Relaxed structures: NiFe

Films of NiFe with (11-20) faces were cut to different thicknesses. Each has the bulk's composition, and bare surfaces. Indices refer to the conventional cell of the ordered crystal (R-3m). On the cubic axes of the simpler crystal in which Fe and Ni aren't told apart, (11-20) is of the type {110}. The in-plane lattice was held at the bulk's, and all atoms relaxed.

The (11-20) surface of NiFe (R-3m), 3.7 Å film, spin-polarized, relaxed in PBEsol (Quantum ESPRESSO):
6
Lattice="4.313 -0.0004 0 -1.4181 4.0427 0 0 0 15.4724" pbc="T T F"
Fe 2.156 0 6.561
Ni -0.709 2.021 6.591
Ni 0 0 7.736
Fe 1.447 2.021 7.736
Fe 2.156 0 8.911
Ni -0.709 2.021 8.881

The (11-20) surface of NiFe (R-3m), 4.9 Å film, spin-polarized, relaxed in PBEsol (Quantum ESPRESSO):
8
Lattice="4.313 -0.0004 0 -1.4181 4.0427 0 0 0 16.7086" pbc="T T F"
Fe 2.156 0 6.532
Ni -0.709 2.021 6.647
Ni 0 0 7.658
Fe 1.447 2.021 7.715
Fe 2.156 0 8.994
Ni -0.709 2.021 9.05
Ni 0 0 10.061
Fe 1.447 2.021 10.177

The (11-20) surface of NiFe (R-3m), 6.2 Å film, spin-polarized, relaxed in PBEsol (Quantum ESPRESSO):
10
Lattice="4.313 -0.0004 0 -1.4181 4.0427 0 0 0 17.9448" pbc="T T F"
Fe 2.156 0 6.516
Ni -0.709 2.021 6.613
Ni 0 0 7.702
Fe 1.447 2.021 7.686
Fe 2.156 0 8.972
Ni -0.709 2.021 8.972
Ni 0 0 10.243
Fe 1.447 2.021 10.259
Ni -0.709 2.021 11.332
Fe 2.156 0 11.429

The (11-20) surface of NiFe (R-3m), 7.4 Å film, spin-polarized, relaxed in PBEsol (Quantum ESPRESSO):
12
Lattice="4.313 -0.0004 0 -1.4181 4.0427 0 0 0 19.181" pbc="T T F"
Fe 2.156 0 6.523
Ni -0.709 2.021 6.636
Ni 0 0 7.695
Fe 1.447 2.021 7.697
Fe 2.156 0 8.936
Ni -0.709 2.021 9.011
Ni 0 0 10.17
Fe 1.447 2.021 10.245
Fe 2.156 0 11.484
Ni -0.709 2.021 11.486
Ni 0 0 12.545
Fe 1.447 2.021 12.658
